Relaxed structures: Ga4BP4Sb

Films of Ga4BP4Sb with (11-20) faces were cut to different thicknesses. Each has the bulk's composition, and bare surfaces. Indices refer to the conventional cell of the ordered crystal (R3m). The in-plane lattice was held at the bulk's, and all atoms relaxed.

Ga4BP4Sb (R3m), relaxed in r2SCAN+D4:
{"group": "R3m", "cell": {"a": 3.814, "c": 47.25}, "sites": [["B", "3a", 0, 0, 0.5961], ["Ga", "3a", 0, 0, 0.0022], ["Ga", "3a", 0, 0, 0.2011], ["Ga", "3a", 0, 0, 0.4014], ["Ga", "3a", 0, 0, 0.8013], ["P", "3a", 0, 0, 0.0511], ["P", "3a", 0, 0, 0.2508], ["P", "3a", 0, 0, 0.451], ["P", "3a", 0, 0, 0.8509], ["Sb", "3a", 0, 0, 0.644]]}

The (11-20) surface of Ga4BP4Sb (R3m), 3.8 Å film, relaxed in r2SCAN:
20
Lattice="15.9548 -0.0171 0 -0.9131 6.5733 0 0 0 14.9018" pbc="T T F"
Sb 0.34 5.74 5.981
P 10.488 0.055 6.278
P 13.266 2.788 6.259
P 6.764 3.947 6.304
P 3.716 1.458 7.101
Ga 15.331 3.538 7.069
Ga 12.537 0.76 7.156
Ga 8.824 4.614 7.175
B 2.22 6.171 7.204
Ga 5.94 2.061 7.352
Ga 5.483 5.348 7.55
Ga 9.281 1.328 7.727
B 2.677 2.885 7.697
Ga 12.08 4.047 7.745
Ga 15.788 0.252 7.832
P 3.259 4.744 7.801
P 7.221 0.66 8.598
P 10.031 3.342 8.624
P 12.809 6.075 8.643
Sb 0.796 2.453 8.921

The (11-20) surface of Ga4BP4Sb (R3m), 3.8 Å film, relaxed in PBEsol:
20
Lattice="15.9601 0 0 -0.9064 6.5252 0 0 0 14.9018" pbc="T T F"
Sb 0.36 5.693 5.973
P 13.28 2.787 6.243
P 10.496 0.066 6.259
P 6.774 3.926 6.283
P 3.714 1.442 7.107
Ga 15.335 3.536 7.094
Ga 12.536 0.777 7.17
Ga 8.829 4.59 7.182
B 2.219 6.126 7.208
Ga 5.943 2.051 7.351
Ga 5.489 5.313 7.551
Ga 9.282 1.328 7.72
B 2.672 2.864 7.693
Ga 12.083 4.039 7.732
Ga 15.788 0.273 7.807
P 3.26 4.705 7.795
P 7.227 0.663 8.619
P 10.043 3.329 8.642
P 12.827 6.049 8.659
Sb 0.814 2.43 8.928

The (11-20) surface of Ga4BP4Sb (R3m), 3.8 Å film, relaxed in r2SCAN+D4:
20
Lattice="15.9013 -0.0145 0 -0.909 6.5437 0 0 0 14.9018" pbc="T T F"
Sb 0.336 5.717 5.972
P 10.453 0.057 6.268
P 13.221 2.78 6.25
P 6.744 3.928 6.293
P 3.702 1.454 7.091
Ga 15.281 3.525 7.068
Ga 12.497 0.757 7.154
Ga 8.799 4.591 7.172
B 2.21 6.145 7.2
Ga 5.922 2.051 7.351
Ga 5.467 5.323 7.55
Ga 9.253 1.32 7.73
B 2.665 2.873 7.702
Ga 12.042 4.029 7.748
Ga 15.736 0.253 7.834
P 3.247 4.726 7.811
P 7.198 0.657 8.608
P 9.998 3.329 8.634
P 12.766 6.051 8.651
Sb 0.791 2.446 8.93

The (11-20) surface of Ga4BP4Sb (R3m), 5.7 Å film, relaxed in r2SCAN:
30
Lattice="15.9548 -0.0171 0 -0.9131 6.5733 0 0 0 16.8035" pbc="T T F"
Sb 0.411 5.819 6.072
P 10.293 0.314 6.239
P 6.563 4.219 6.242
P 13.016 3.053 6.257
Ga 15.272 3.525 6.604
Ga 12.485 0.86 6.79
Ga 8.783 4.718 6.795
Ga 6.129 2.092 6.919
P 3.879 1.345 7.287
B 2.169 6.046 7.516
P 7.279 0.7 8.402
Ga 9.6 1.086 8.402
Sb 0.64 2.219 8.402
B 2.847 2.69 8.402
P 9.918 3.451 8.402
Ga 12.274 3.828 8.402
P 3.327 4.677 8.402
Ga 5.694 4.949 8.402
P 12.704 6.165 8.402
Ga 15.08 6.224 8.402
B 2.169 6.046 9.288
P 3.879 1.345 9.516
Ga 6.129 2.092 9.884
Ga 12.485 0.86 10.014
Ga 8.783 4.718 10.009
Ga 15.272 3.525 10.199
P 13.016 3.053 10.546
P 10.293 0.314 10.565
P 6.563 4.219 10.562
Sb 0.411 5.819 10.732

The (11-20) surface of Ga4BP4Sb (R3m), 5.7 Å film, relaxed in PBEsol:
30
Lattice="15.9601 0 0 -0.9064 6.5252 0 0 0 16.8035" pbc="T T F"
Sb 0.462 5.757 6.085
P 10.283 0.353 6.225
P 6.559 4.224 6.223
P 13.013 3.07 6.26
Ga 15.255 3.518 6.669
Ga 12.466 0.882 6.808
Ga 8.767 4.721 6.817
Ga 6.15 2.107 6.95
P 3.897 1.334 7.286
B 2.198 6.005 7.516
P 7.289 0.69 8.402
Ga 9.614 1.078 8.402
Sb 0.673 2.131 8.402
B 2.863 2.658 8.402
P 9.904 3.441 8.402
Ga 12.253 3.808 8.402
P 3.34 4.637 8.402
Ga 5.725 4.886 8.402
P 12.706 6.134 8.402
Ga 15.078 6.106 8.402
B 2.198 6.005 9.287
P 3.897 1.334 9.517
Ga 6.15 2.107 9.853
Ga 12.466 0.882 9.996
Ga 8.767 4.721 9.986
Ga 15.255 3.518 10.135
P 13.013 3.07 10.543
P 10.283 0.353 10.579
P 6.559 4.224 10.58
Sb 0.462 5.757 10.718

The (11-20) surface of Ga4BP4Sb (R3m), 5.7 Å film, relaxed in r2SCAN+D4:
30
Lattice="15.9013 -0.0145 0 -0.909 6.5437 0 0 0 16.8035" pbc="T T F"
Sb 0.413 5.798 6.069
P 10.256 0.318 6.236
P 6.538 4.202 6.239
P 12.967 3.051 6.256
Ga 15.22 3.514 6.605
Ga 12.444 0.861 6.787
Ga 8.755 4.696 6.792
Ga 6.113 2.078 6.918
P 3.867 1.338 7.288
B 2.166 6.018 7.514
P 7.259 0.692 8.402
Ga 9.573 1.078 8.402
Sb 0.634 2.207 8.402
B 2.836 2.678 8.402
P 9.882 3.436 8.402
Ga 12.231 3.814 8.402
P 3.318 4.655 8.402
Ga 5.678 4.921 8.402
P 12.66 6.144 8.402
Ga 15.031 6.189 8.402
B 2.166 6.018 9.289
P 3.867 1.338 9.516
Ga 6.113 2.078 9.886
Ga 12.444 0.861 10.016
Ga 8.755 4.696 10.012
Ga 15.22 3.514 10.198
P 12.967 3.051 10.548
P 10.256 0.318 10.568
P 6.538 4.202 10.565
Sb 0.413 5.798 10.734

The (11-20) surface of Ga4BP4Sb (R3m), 7.6 Å film, relaxed in r2SCAN:
40
Lattice="15.9548 -0.0171 0 -0.9131 6.5733 0 0 0 18.7053" pbc="T T F"
Sb 0.54 5.775 5.825
P 13.109 2.967 6.215
P 10.244 0.303 6.257
P 6.489 4.223 6.276
Ga 15.361 3.529 6.596
Ga 12.44 0.822 6.85
P 3.626 1.491 6.932
Ga 8.695 4.731 6.9
Ga 5.869 2.139 7.069
B 2.353 6.112 7.215
Ga -0.859 6.404 8.028
Ga 9.463 1.178 8.313
Ga 12.32 3.823 8.271
Ga 5.625 5.148 8.28
P 9.957 3.487 8.414
P 12.763 6.142 8.369
P 7.122 0.848 8.483
Sb 0.685 2.288 8.459
B 2.949 2.557 8.536
P 3.231 4.89 8.471
P 3.688 1.603 10.234
P 6.665 4.134 10.223
Sb 0.229 5.575 10.246
B 2.493 5.844 10.17
P 10.413 0.201 10.291
P 13.22 2.855 10.336
Ga 12.776 0.536 10.434
Ga 6.082 1.861 10.425
Ga 9.007 4.465 10.393
Ga -0.403 3.118 10.677
B 2.81 2.825 11.491
Ga 5.412 5.426 11.636
Ga 9.152 1.444 11.805
P 3.17 4.778 11.773
Ga 11.984 4.109 11.856
Ga 15.818 0.243 12.11
P 6.946 0.936 12.429
P 9.787 3.59 12.448
P 12.652 6.254 12.49
Sb 0.996 2.488 12.88

The (11-20) surface of Ga4BP4Sb (R3m), 7.6 Å film, relaxed in PBEsol:
40
Lattice="15.9601 0 0 -0.9064 6.5252 0 0 0 18.7053" pbc="T T F"
Sb 0.581 5.761 5.834
P 10.24 0.32 6.247
P 13.114 2.977 6.204
P 6.491 4.201 6.266
Ga 15.366 3.549 6.611
Ga 12.435 0.84 6.866
Ga 8.695 4.706 6.918
P 3.617 1.465 6.973
Ga 5.864 2.131 7.096
B 2.359 6.05 7.252
Ga -0.852 6.357 8.015
Ga 9.472 1.165 8.316
Ga 12.335 3.803 8.271
Ga 5.629 5.094 8.282
P 9.973 3.466 8.421
P 12.778 6.116 8.376
P 7.13 0.832 8.493
Sb 0.692 2.286 8.472
P 3.236 4.824 8.49
B 2.95 2.573 8.555
P 3.689 1.561 10.215
P 6.677 4.095 10.212
Sb 0.239 5.549 10.234
B 2.497 5.835 10.15
P 10.426 0.203 10.285
P 13.231 2.853 10.329
Ga 12.788 0.54 10.434
Ga 6.082 1.832 10.423
Ga 9.018 4.427 10.389
Ga -0.399 3.094 10.69
B 2.812 2.787 11.453
Ga 5.411 5.394 11.609
P 3.163 4.728 11.732
Ga 9.148 1.443 11.787
Ga 11.982 4.102 11.839
Ga 15.819 0.286 12.094
P 6.945 0.938 12.44
P 9.787 3.583 12.459
P 12.661 6.239 12.501
Sb 1.034 2.499 12.871

The (11-20) surface of Ga4BP4Sb (R3m), 7.6 Å film, relaxed in r2SCAN+D4:
40
Lattice="15.9013 -0.0145 0 -0.909 6.5437 0 0 0 18.7053" pbc="T T F"
Sb 0.542 5.747 5.82
P 13.062 2.961 6.215
P 10.206 0.306 6.256
P 6.467 4.206 6.274
Ga 15.31 3.515 6.599
Ga 12.397 0.82 6.853
P 3.611 1.488 6.937
Ga 8.667 4.709 6.903
Ga 5.849 2.129 7.072
B 2.345 6.083 7.216
Ga -0.851 6.372 8.024
Ga 9.433 1.171 8.314
Ga 12.282 3.806 8.274
Ga 5.607 5.122 8.279
P 9.926 3.473 8.419
P 12.723 6.118 8.372
P 7.098 0.844 8.488
Sb 0.682 2.28 8.463
B 2.941 2.558 8.539
P 3.221 4.865 8.475
P 3.675 1.593 10.23
P 6.643 4.115 10.217
Sb 0.228 5.551 10.242
B 2.487 5.83 10.166
P 10.38 0.201 10.287
P 13.178 2.846 10.334
Ga 12.736 0.534 10.431
Ga 6.061 1.85 10.426
Ga 8.978 4.443 10.391
Ga -0.397 3.1 10.682
B 2.799 2.811 11.489
Ga 5.395 5.401 11.634
Ga 9.122 1.437 11.802
P 3.156 4.76 11.768
Ga 11.943 4.092 11.852
Ga 15.764 0.243 12.106
P 6.921 0.935 12.432
P 9.752 3.578 12.45
P 12.607 6.232 12.491
Sb 0.997 2.475 12.885
